Orthorhombic ScTaAl2As2 from first principles

This crystal was modelled from ScTaGa2As2 (F222; itself made from TiSi2 by substitution) by replacing Ga by Al.

PBEsol: plane-wave DFT (GPAW), gave the structure
PET-OMAD-S: machine-learned potential, relaxed for itself

Computing times, on virtual CPUs of a shared server
Method | k-points | One run
PBEsol (GPAW) | 9×9×9 | 2.4 min on 4 CPUs
r2SCAN (VASP) | 9×9×9 | not given
PET-OMAD-S | n/a | under 1 s on 1 CPU
One run is the wall time to compute the 6-atom cell from scratch, at fixed geometry with those k-points, plus any analysis of its bands, orbitals and charges, which differs between methods.

The density of states is a broadened average over interpolated bands, and can be 20% or more from the value at the Fermi level itself.

Formation energy (eV/atom): PBEsol gives −0.458, PET-OMAD-S gives −0.461
Volume per atom (Å³): PBEsol gives 16.67, PET-OMAD-S gives 16.65
Bulk modulus (GPa): PET-OMAD-S gives 116
Density of states at E_F (states/eV per atom): PBEsol gives 0.44
Highest phonon at Γ (cm⁻¹): PET-OMAD-S gives 391

It has no band gap in PBEsol, and the states at the Fermi level are mainly Ta d and Sc d.

At 0 K, local-orbital LDA in the program SIESTA finds no imaginary vibration at the zone centre.

data_ScTaAl2As2
_symmetry_space_group_name_H-M 'F222'
_symmetry_Int_Tables_number 22
_cell_length_a 5.044
_cell_length_b 8.752
_cell_length_c 9.064
_cell_angle_alpha 90
_cell_angle_beta 90
_cell_angle_gamma 90
loop_
_atom_site_label
_atom_site_fract_x
_atom_site_fract_y
_atom_site_fract_z
Sc1 0 0 0.5
Al1 0.25 0.0855 0.25
As1 0 0.1579 0
Ta1 0.25 0.25 0.75